Relaxed structures: HfN

In HfN, one N atom in 16 was replaced by C, O or Cl. All runs used one cell of 32 atoms, in which the atoms and the lattice relaxed.

HfN (P63/mmc), relaxed in r2SCAN:
{"group": "P6_3/mmc", "cell": {"a": 3.171, "c": 10.685}, "sites": [["Hf", "2a", 0, 0, 0], ["Hf", "2d", "1/3", "2/3", 0.75], ["N", "4f", "1/3", "2/3", 0.1179]]}

HfN (P63/mmc), relaxed in PBEsol:
{"group": "P6_3/mmc", "cell": {"a": 3.153, "c": 10.608}, "sites": [["Hf", "2a", 0, 0, 0], ["Hf", "2d", "1/3", "2/3", 0.75], ["N", "4f", "1/3", "2/3", 0.1198]]}

HfN (P63/mmc), relaxed in HSE06:
{"group": "P6_3/mmc", "cell": {"a": 3.171, "c": 10.652}, "sites": [["Hf", "2a", 0, 0, 0], ["Hf", "2c", "1/3", "2/3", 0.25], ["N", "4f", "1/3", "2/3", 0.6179]]}

HfN (P63/mmc), relaxed in HISS:
{"group": "P6_3/mmc", "cell": {"a": 3.164, "c": 10.634}, "sites": [["Hf", "2a", 0, 0, 0], ["Hf", "2d", "1/3", "2/3", 0.75], ["N", "4f", "1/3", "2/3", 0.1169]]}

C substituting for N in HfN (P63/mmc), 1 in 16, relaxed in r2SCAN:
{"group": "P3m1", "cell": {"a": 6.362, "c": 10.664}, "sites": [["C", "1a", 0, 0, 0.6199], ["Hf", "1a", 0, 0, 0.2491], ["Hf", "1b", "1/3", "2/3", 0.5006], ["Hf", "1b", "1/3", "2/3", 0.9993], ["Hf", "1c", "2/3", "1/3", 0.7502], ["Hf", "3d", 0.1669, 0.3338, 0.7492], ["Hf", "3d", 0.3305, 0.1652, 0.5017], ["Hf", "3d", 0.3331, 0.1666, 0.0008], ["Hf", "3d", 0.5001, 0.0002, 0.2491], ["N", "1a", 0, 0, 0.884], ["N", "1c", "2/3", "1/3", 0.1175], ["N", "1c", "2/3", "1/3", 0.3798], ["N", "3d", 0.167, 0.334, 0.1175], ["N", "3d", 0.1675, 0.3349, 0.3808], ["N", "3d", 0.5002, 0.0004, 0.6183], ["N", "3d", 0.5012, 0.0023, 0.8826]]}

C substituting for N in HfN (P63/mmc), 1 in 16, relaxed in PBEsol:
{"group": "P3m1", "cell": {"a": 6.324, "c": 10.599}, "sites": [["C", "1a", 0, 0, 0.621], ["Hf", "1a", 0, 0, 0.2493], ["Hf", "1b", "1/3", "2/3", 0.5004], ["Hf", "1b", "1/3", "2/3", 0.9995], ["Hf", "1c", "2/3", "1/3", 0.7501], ["Hf", "3d", 0.167, 0.334, 0.7494], ["Hf", "3d", 0.331, 0.1655, 0.5013], ["Hf", "3d", 0.333, 0.1665, 0.0005], ["Hf", "3d", 0.5, 0, 0.2492], ["N", "1a", 0, 0, 0.8821], ["N", "1c", "2/3", "1/3", 0.1192], ["N", "1c", "2/3", "1/3", 0.3784], ["N", "3d", 0.1669, 0.3337, 0.1193], ["N", "3d", 0.1673, 0.3346, 0.3793], ["N", "3d", 0.5001, 0.0003, 0.62], ["N", "3d", 0.5011, 0.0023, 0.881]]}

C substituting for N in HfN (P63/mmc), 1 in 16, relaxed in HSE06:
{"group": "P3m1", "cell": {"a": 6.366, "c": 10.621}, "sites": [["C", "1a", 0, 0, 0.62], ["Hf", "1a", 0, 0, 0.249], ["Hf", "1b", "1/3", "2/3", 0.5008], ["Hf", "1b", "1/3", "2/3", 0.9992], ["Hf", "1c", "2/3", "1/3", 0.7501], ["Hf", "3d", 0.167, 0.334, 0.7492], ["Hf", "3d", 0.3304, 0.1652, 0.5018], ["Hf", "3d", 0.3331, 0.1666, 0.0009], ["Hf", "3d", 0.5001, 0.0001, 0.249], ["N", "1a", 0, 0, 0.8839], ["N", "1c", "2/3", "1/3", 0.1175], ["N", "1c", "2/3", "1/3", 0.3799], ["N", "3d", 0.167, 0.334, 0.1174], ["N", "3d", 0.1675, 0.335, 0.3807], ["N", "3d", 0.5002, 0.0004, 0.6183], ["N", "3d", 0.5013, 0.0025, 0.8825]]}

O substituting for N in HfN (P63/mmc), 1 in 16, relaxed in r2SCAN:
{"group": "P3m1", "cell": {"a": 6.337, "c": 10.707}, "sites": [["Hf", "1a", 0, 0, 0.2504], ["Hf", "1b", "1/3", "2/3", 0.0027], ["Hf", "1b", "1/3", "2/3", 0.5004], ["Hf", "1c", "2/3", "1/3", 0.7493], ["Hf", "3d", 0.0001, 0.5001, 0.2503], ["Hf", "3d", 0.1689, 0.3377, 0.7525], ["Hf", "3d", 0.333, 0.1665, 0.9994], ["Hf", "3d", 0.3405, 0.1703, 0.4968], ["N", "1a", 0, 0, 0.8797], ["N", "1c", "2/3", "1/3", 0.1182], ["N", "1c", "2/3", "1/3", 0.3809], ["N", "3d", 0.0006, 0.5003, 0.6182], ["N", "3d", 0.0022, 0.5011, 0.882], ["N", "3d", 0.1662, 0.3323, 0.119], ["N", "3d", 0.1665, 0.3329, 0.3826], ["O", "1a", 0, 0, 0.616]]}

O substituting for N in HfN (P63/mmc), 1 in 16, relaxed in PBEsol:
{"group": "P3m1", "cell": {"a": 6.303, "c": 10.627}, "sites": [["Hf", "1a", 0, 0, 0.2504], ["Hf", "1b", "1/3", "2/3", 0.0023], ["Hf", "1b", "1/3", "2/3", 0.5005], ["Hf", "1c", "2/3", "1/3", 0.7494], ["Hf", "3d", 0.0002, 0.5001, 0.2503], ["Hf", "3d", 0.1686, 0.3372, 0.7523], ["Hf", "3d", 0.3329, 0.1665, 0.9995], ["Hf", "3d", 0.3402, 0.1701, 0.4971], ["N", "1a", 0, 0, 0.8776], ["N", "1c", "2/3", "1/3", 0.1198], ["N", "1c", "2/3", "1/3", 0.3791], ["N", "3d", 0.0004, 0.5002, 0.6201], ["N", "3d", 0.0022, 0.5011, 0.8802], ["N", "3d", 0.1662, 0.3325, 0.1207], ["N", "3d", 0.1666, 0.3332, 0.3807], ["O", "1a", 0, 0, 0.6185]]}

O substituting for N in HfN (P63/mmc), 1 in 16, relaxed in HSE06:
{"group": "P3m1", "cell": {"a": 6.335, "c": 10.683}, "sites": [["Hf", "1a", 0, 0, 0.2505], ["Hf", "1b", "1/3", "2/3", 0.0028], ["Hf", "1b", "1/3", "2/3", 0.5003], ["Hf", "1c", "2/3", "1/3", 0.7493], ["Hf", "3d", 0.0001, 0.5, 0.2504], ["Hf", "3d", 0.1688, 0.3376, 0.7524], ["Hf", "3d", 0.333, 0.1665, 0.9994], ["Hf", "3d", 0.3404, 0.1702, 0.4968], ["N", "1a", 0, 0, 0.8797], ["N", "1c", "2/3", "1/3", 0.1182], ["N", "1c", "2/3", "1/3", 0.3809], ["N", "3d", 0.0007, 0.5003, 0.6182], ["N", "3d", 0.0023, 0.5012, 0.882], ["N", "3d", 0.1662, 0.3323, 0.1191], ["N", "3d", 0.1665, 0.333, 0.3826], ["O", "1a", 0, 0, 0.6159]]}

Cl substituting for N in HfN (P63/mmc), 1 in 16, relaxed in r2SCAN:
{"group": "P3m1", "cell": {"a": 6.384, "c": 10.863}, "sites": [["Cl", "1a", 0, 0, 0.6197], ["Hf", "1a", 0, 0, 0.2506], ["Hf", "1b", "1/3", "2/3", 0.0062], ["Hf", "1b", "1/3", "2/3", 0.5003], ["Hf", "1c", "2/3", "1/3", 0.7508], ["Hf", "3d", 0.0019, 0.5009, 0.2484], ["Hf", "3d", 0.177, 0.3539, 0.7611], ["Hf", "3d", 0.3326, 0.1663, 0.9998], ["Hf", "3d", 0.3671, 0.1835, 0.4867], ["N", "1a", 0, 0, 0.8862], ["N", "1c", "2/3", "1/3", 0.1139], ["N", "1c", "2/3", "1/3", 0.3584], ["N", "3d", 0.0036, 0.5018, 0.621], ["N", "3d", 0.1652, 0.3303, 0.1196], ["N", "3d", 0.1671, 0.3341, 0.3817], ["N", "3d", 0.5007, 0.0015, 0.8864]]}

Cl substituting for N in HfN (P63/mmc), 1 in 16, relaxed in PBEsol:
{"group": "P3m1", "cell": {"a": 6.348, "c": 10.768}, "sites": [["Cl", "1a", 0, 0, 0.6223], ["Hf", "1a", 0, 0, 0.2501], ["Hf", "1b", "1/3", "2/3", 0.005], ["Hf", "1b", "1/3", "2/3", 0.5009], ["Hf", "1c", "2/3", "1/3", 0.75], ["Hf", "3d", 0.0019, 0.501, 0.2482], ["Hf", "3d", 0.1764, 0.3529, 0.7605], ["Hf", "3d", 0.3326, 0.1663, 0.0005], ["Hf", "3d", 0.3603, 0.1801, 0.4875], ["N", "1a", 0, 0, 0.8834], ["N", "1c", "2/3", "1/3", 0.1171], ["N", "1c", "2/3", "1/3", 0.363], ["N", "3d", 0.0013, 0.5007, 0.6216], ["N", "3d", 0.1656, 0.3312, 0.1212], ["N", "3d", 0.1677, 0.3353, 0.3792], ["N", "3d", 0.5012, 0.0025, 0.884]]}

Cl substituting for N in HfN (P63/mmc), 1 in 16, relaxed in HSE06:
{"group": "P3m1", "cell": {"a": 6.383, "c": 10.836}, "sites": [["Cl", "1a", 0, 0, 0.6196], ["Hf", "1a", 0, 0, 0.2505], ["Hf", "1b", "1/3", "2/3", 0.0067], ["Hf", "1b", "1/3", "2/3", 0.5006], ["Hf", "1c", "2/3", "1/3", 0.7511], ["Hf", "3d", 0.0016, 0.5008, 0.2487], ["Hf", "3d", 0.1768, 0.3535, 0.7611], ["Hf", "3d", 0.3326, 0.1663, 0.9994], ["Hf", "3d", 0.3672, 0.1836, 0.4865], ["N", "1a", 0, 0, 0.886], ["N", "1c", "2/3", "1/3", 0.1137], ["N", "1c", "2/3", "1/3", 0.3578], ["N", "3d", 0.0035, 0.5017, 0.621], ["N", "3d", 0.1649, 0.3298, 0.1196], ["N", "3d", 0.1673, 0.3347, 0.3819], ["N", "3d", 0.5005, 0.001, 0.8865]]}

Cl substituting for N in HfN (P63/mmc), 1 in 16, relaxed in HISS:
{"group": "P3m1", "cell": {"a": 6.369, "c": 10.818}, "sites": [["Cl", "1a", 0, 0, 0.6192], ["Hf", "1a", 0, 0, 0.2505], ["Hf", "1b", "1/3", "2/3", 0.0073], ["Hf", "1b", "1/3", "2/3", 0.5004], ["Hf", "1c", "2/3", "1/3", 0.7513], ["Hf", "3d", 0.0016, 0.5008, 0.2488], ["Hf", "3d", 0.1769, 0.3538, 0.7611], ["Hf", "3d", 0.3325, 0.1663, 0.9992], ["Hf", "3d", 0.3682, 0.1841, 0.4863], ["N", "1a", 0, 0, 0.8872], ["N", "1c", "2/3", "1/3", 0.1127], ["N", "1c", "2/3", "1/3", 0.3571], ["N", "3d", 0.0041, 0.5021, 0.6204], ["N", "3d", 0.1647, 0.3293, 0.1188], ["N", "3d", 0.1674, 0.3347, 0.3827], ["N", "3d", 0.5002, 0.0004, 0.8875]]}
